Relaxed structures: TaNbTc2

Films of TaNbTc2 with (110) faces were cut to different thicknesses. Each has the bulk's composition, and bare surfaces. The in-plane lattice was held at the bulk's, and all atoms relaxed.

TaNbTc2 (Fm-3m), relaxed in PBE (VASP):
{"group": "Fm-3m", "cell": {"a": 6.368}, "sites": [["Nb", "4b", 0, 0, 0.5], ["Ta", "4a", 0, 0, 0], ["Tc", "8c", 0.25, 0.25, 0.25]]}

The (110) surface of TaNbTc2 (Fm-3m), 4.5 Å film, relaxed in PBE (VASP):
8
Lattice="4.5026 0 0 0 6.3677 0 0 0 15.2513" pbc="T T F"
Nb 2.251 0 6.561
Ta 2.251 3.184 6.576
Tc 0 1.608 6.651
Tc 0 4.76 6.651
Tc 2.251 1.576 8.6
Tc 2.251 4.791 8.6
Ta 0 0 8.676
Nb 0 3.184 8.691

The (110) surface of TaNbTc2 (Fm-3m), 6.8 Å film, relaxed in PBE (VASP):
12
Lattice="4.5026 0 0 0 6.3677 0 0 0 17.5026" pbc="T T F"
Nb 2.251 0 6.526
Ta 2.251 3.184 6.543
Tc 0 1.599 6.612
Tc 0 4.769 6.612
Ta 0 0 8.751
Tc 2.251 1.596 8.751
Nb 0 3.184 8.751
Tc 2.251 4.772 8.751
Tc 0 1.599 10.89
Tc 0 4.769 10.89
Nb 2.251 0 10.977
Ta 2.251 3.184 10.959

The (110) surface of TaNbTc2 (Fm-3m), 9.0 Å film, relaxed in PBE (VASP):
16
Lattice="4.5026 0 0 0 6.3677 0 0 0 19.7539" pbc="T T F"
Nb 2.251 0 6.526
Tc 0 1.601 6.627
Ta 2.251 3.184 6.556
Tc 0 4.767 6.627
Ta 0 0 8.724
Nb 0 3.184 8.725
Tc 2.251 1.593 8.755
Tc 2.251 4.775 8.755
Nb 2.251 0 11.029
Tc 0 1.591 10.998
Ta 2.251 3.184 11.03
Tc 0 4.777 10.998
Tc 2.251 1.583 13.126
Tc 2.251 4.785 13.126
Ta 0 0 13.198
Nb 0 3.184 13.228
